Relaxed structures from a DFT study of Se on S's site in MoS2 (R3m)

They can include metastable forms and reference structures, such as a clean host or a free molecule. Learned potentials proposed many of the starting structures, and made any amorphous part.

A periodic cell (Mo16S31Se), relaxed in r2SCAN+rVV10:
48
Lattice="6.3508 -3.6667 -6.1949 0 7.3333 -6.1949 6.3508 3.6667 6.1949" pbc="T T T"
Mo 6.352 3.666 -12.384
Se 6.353 3.665 -7.921
Mo 6.352 1.811 -6.209
Mo 4.746 4.594 -6.21
Mo 7.958 4.594 -6.208
S 6.351 3.666 -4.684
S 6.351 -1.832 -4.638
S 4.764 0.916 -4.644
S 7.94 0.916 -4.643
S 3.177 3.665 -4.645
S 9.528 3.665 -4.643
S 1.592 6.413 -4.639
S 4.765 6.415 -4.643
S 7.939 6.416 -4.641
S 11.113 6.413 -4.638
S 4.758 -0.901 -1.559
S 7.947 -0.902 -1.558
S 3.178 1.833 -1.552
S 6.351 1.837 -1.554
S 9.526 1.832 -1.552
S 1.599 4.567 -1.557
S 4.767 4.58 -1.554
S 7.936 4.579 -1.554
S 11.106 4.567 -1.558
S 3.192 7.332 -1.557
S 6.351 7.331 -1.553
S 9.512 7.331 -1.559
Mo 3.176 0.001 0.002
Mo 6.352 0.002 -0.002
Mo 9.529 0.002 0.003
Mo 1.592 2.745 0.003
Mo 4.764 2.749 0.003
Mo 7.939 2.748 0.003
Mo 11.111 2.745 0.002
Mo 3.178 5.497 -0.003
Mo 6.352 5.499 0.002
Mo 9.525 5.498 -0.004
Mo 4.768 8.247 0.002
Mo 7.937 8.248 0.001
S 3.179 1.832 1.56
S 6.352 1.831 1.557
S 9.525 1.833 1.561
S 4.763 4.583 1.556
S 7.941 4.583 1.555
S 6.353 7.331 1.558
S 4.767 2.75 4.645
S 7.936 2.751 4.644
S 6.352 5.495 4.645

A periodic cell (Mo16S31Se), relaxed in r2SCAN+rVV10:
48
Lattice="6.3508 -3.6667 -6.1949 0 7.3333 -6.1949 6.3508 3.6667 6.1949" pbc="T T T"
S 6.353 3.667 -7.712
Mo 3.178 1.833 -6.198
Mo 6.354 1.812 -6.189
Mo 4.747 4.594 -6.188
Mo 7.959 4.594 -6.188
S 6.352 -1.837 -4.651
S 11.119 6.417 -4.65
S 4.757 0.9 -4.645
S 7.948 0.9 -4.643
S 3.163 3.666 -4.643
S 9.543 3.666 -4.642
S 1.586 6.417 -4.65
S 4.757 6.431 -4.642
S 7.948 6.431 -4.643
Se 6.353 3.664 -4.473
S 4.765 -0.918 -1.558
S 7.94 -0.919 -1.558
S 3.179 1.832 -1.567
S 6.352 1.826 -1.56
S 9.527 1.832 -1.568
S 1.59 4.582 -1.558
S 4.76 4.586 -1.559
S 7.945 4.586 -1.561
S 11.118 4.583 -1.559
S 3.176 7.333 -1.556
S 6.353 7.333 -1.564
S 9.529 7.333 -1.557
Mo 3.176 0.001 -0.01
Mo 6.352 0 -0.002
Mo 9.53 0.002 -0.011
Mo 1.592 2.745 -0.01
Mo 4.764 2.749 -0.01
Mo 7.941 2.748 -0.011
Mo 11.114 2.745 -0.011
Mo 3.177 5.499 -0.002
Mo 6.353 5.5 -0.01
Mo 4.768 8.248 -0.009
Mo 7.938 8.25 -0.01
S 3.178 1.832 1.546
S 6.353 1.837 1.547
S 9.528 1.833 1.545
S 4.768 4.58 1.547
S 7.939 4.58 1.546
S 6.353 7.332 1.546
S 4.765 2.748 4.63
S 7.94 2.749 4.63
S 6.354 5.498 4.629
Mo 6.352 3.666 6.183

A periodic cell (Mo32S63Se), relaxed in r2SCAN+rVV10:
96
Lattice="-12.7017 0 0 -6.3508 -11 0 -6.3508 -3.6667 12.3898" pbc="T T T"
Mo -19.053 -11 0.005
Mo -15.878 -11 0.004
Mo -9.526 -11 0.004
Mo -7.939 -8.25 0.004
Mo -4.764 -8.25 0.004
Mo -14.29 -8.25 0.001
Mo -11.115 -8.25 0
Mo -12.702 -5.5 0.001
Mo -9.525 -5.499 0.004
Mo -6.351 -5.5 0.004
Mo -3.178 -5.499 0.004
Mo -7.939 -2.75 0.004
Mo -4.764 -2.75 0.004
Mo -11.114 -2.749 0.004
Mo -1.588 -2.749 0.004
Mo -6.351 -0.002 0.004
S -15.877 -9.166 1.558
S -12.702 -9.166 1.556
S -9.528 -9.166 1.558
S -6.351 -9.167 1.561
S -14.29 -6.417 1.556
S -11.114 -6.417 1.556
S -7.939 -6.417 1.559
S -4.764 -6.417 1.559
S -12.702 -3.667 1.558
S -9.527 -3.666 1.559
S -6.351 -3.667 1.56
S -3.176 -3.666 1.559
S -11.115 -0.916 1.561
S -7.939 -0.917 1.559
S -4.763 -0.917 1.559
S -1.587 -0.916 1.561
S -15.875 -11 4.646
S -12.702 -11.001 4.641
S -9.529 -11 4.646
S -17.464 -8.247 4.646
S -14.289 -8.25 4.64
S -11.115 -8.25 4.64
S -7.94 -8.247 4.646
S -15.879 -5.499 4.64
S -12.702 -5.502 4.64
S -9.525 -5.5 4.64
S -6.351 -5.499 4.644
S -14.29 -2.752 4.645
S -11.113 -2.753 4.645
S -7.939 -2.75 4.644
S -4.764 -2.75 4.644
S -19.052 -10.999 4.685
Mo -17.447 -10.072 6.21
Mo -14.285 -10.081 6.196
Mo -11.119 -10.081 6.196
Mo -7.957 -10.072 6.209
Mo -15.873 -7.33 6.195
Mo -12.702 -7.334 6.195
Mo -9.531 -7.33 6.195
Mo -6.351 -7.331 6.199
Mo -14.29 -4.59 6.194
Mo -11.114 -4.59 6.195
Mo -7.939 -4.583 6.197
Mo -4.763 -4.583 6.197
Mo -12.701 -1.854 6.208
Mo -9.525 -1.834 6.2
Mo -6.351 -1.833 6.197
Mo -3.177 -1.834 6.199
S -15.862 -11 7.755
S -12.702 -11 7.753
S -9.541 -11 7.755
S -17.457 -8.234 7.755
S -14.288 -8.249 7.752
S -11.116 -8.249 7.752
S -7.947 -8.235 7.755
S -15.877 -5.5 7.753
S -12.702 -5.503 7.751
S -9.526 -5.5 7.753
S -6.351 -5.497 7.753
S -14.297 -2.766 7.753
S -11.106 -2.766 7.754
S -7.937 -2.751 7.754
S -4.765 -2.751 7.753
Se -19.053 -11.002 7.924
S -22.229 -12.834 10.839
S -19.054 -12.839 10.837
S -15.876 -12.834 10.839
S -12.702 -12.834 10.84
S -20.646 -10.08 10.839
S -17.46 -10.08 10.837
S -14.289 -10.083 10.84
S -11.115 -10.083 10.84
S -19.053 -7.332 10.839
S -15.877 -7.332 10.84
S -12.702 -7.333 10.84
S -9.527 -7.332 10.84
S -17.465 -4.583 10.84
S -14.29 -4.584 10.84
S -11.114 -4.584 10.84
S -7.939 -4.583 10.84

A periodic cell (Mo16S31Se), relaxed in HSE06:
48
Lattice="6.3508 -3.6667 -6.1949 0 7.3333 -6.1949 6.3508 3.6667 6.1949" pbc="T T T"
S 4.766 0.917 -7.734
S 7.94 0.917 -7.734
S 3.178 3.667 -7.733
S 6.353 3.667 -7.693
S 9.527 3.667 -7.732
S 1.589 6.417 -7.741
S 4.764 6.416 -7.734
S 7.939 6.416 -7.734
Mo 3.178 1.832 -6.198
Mo 6.354 1.811 -6.189
Mo 4.747 4.593 -6.188
Mo 7.959 4.593 -6.188
S 6.352 -1.837 -4.67
S 4.757 0.9 -4.664
S 7.948 0.9 -4.662
S 3.163 3.666 -4.662
S 9.543 3.666 -4.661
S 1.586 6.417 -4.669
S 4.757 6.431 -4.661
S 7.949 6.431 -4.662
S 11.119 6.417 -4.669
Se 6.353 3.664 -4.493
S 0.002 1.832 -1.547
S 3.178 1.833 -1.547
S 6.351 1.827 -1.541
S 9.527 1.833 -1.549
S 4.759 4.587 -1.54
S 7.945 4.587 -1.542
S 6.352 7.334 -1.545
S 4.765 10.082 -1.546
Mo 3.176 0 -0.01
Mo 6.353 0 -0.002
Mo 9.53 0.001 -0.01
Mo 1.593 2.744 -0.01
Mo 4.765 2.748 -0.01
Mo 7.941 2.747 -0.011
Mo 11.114 2.744 -0.011
Mo 3.178 5.498 -0.002
Mo 6.354 5.499 -0.01
Mo 4.769 8.248 -0.009
Mo 7.938 8.249 -0.01
S 3.178 1.832 1.527
S 6.353 1.837 1.528
S 9.528 1.833 1.526
S 4.768 4.58 1.528
S 7.939 4.58 1.527
S 6.354 7.332 1.527
Mo 6.353 3.665 6.183

A periodic cell (Mo16S31Se), relaxed in DD-RSH-CAM:
48
Lattice="6.3508 -3.6667 -6.1949 0 7.3333 -6.1949 6.3508 3.6667 6.1949" pbc="T T T"
S 4.766 0.917 -7.734
S 7.94 0.917 -7.733
S 3.178 3.667 -7.733
S 6.353 3.668 -7.693
S 9.527 3.667 -7.732
S 1.589 6.417 -7.74
S 4.764 6.416 -7.733
S 7.939 6.416 -7.733
Mo 3.178 1.832 -6.198
Mo 6.354 1.811 -6.189
Mo 4.747 4.593 -6.188
Mo 7.959 4.593 -6.188
S 6.352 -1.837 -4.67
S 4.757 0.9 -4.664
S 7.948 0.9 -4.663
S 3.163 3.666 -4.662
S 9.543 3.666 -4.661
S 1.586 6.417 -4.669
S 4.757 6.431 -4.662
S 7.949 6.431 -4.662
S 11.119 6.417 -4.67
Se 6.353 3.664 -4.493
S 0.002 1.832 -1.546
S 3.178 1.833 -1.547
S 6.351 1.827 -1.541
S 9.527 1.833 -1.548
S 4.759 4.587 -1.539
S 7.945 4.587 -1.541
S 6.352 7.334 -1.545
S 4.765 10.082 -1.545
Mo 3.176 0 -0.01
Mo 6.353 0 -0.002
Mo 9.53 0.001 -0.011
Mo 1.593 2.744 -0.01
Mo 4.765 2.748 -0.01
Mo 7.941 2.747 -0.011
Mo 11.114 2.744 -0.011
Mo 3.178 5.498 -0.002
Mo 6.354 5.499 -0.01
Mo 4.769 8.248 -0.009
Mo 7.938 8.249 -0.01
S 3.178 1.832 1.526
S 6.353 1.837 1.528
S 9.528 1.833 1.525
S 4.768 4.58 1.528
S 7.939 4.58 1.526
S 6.354 7.332 1.526
Mo 6.353 3.665 6.183
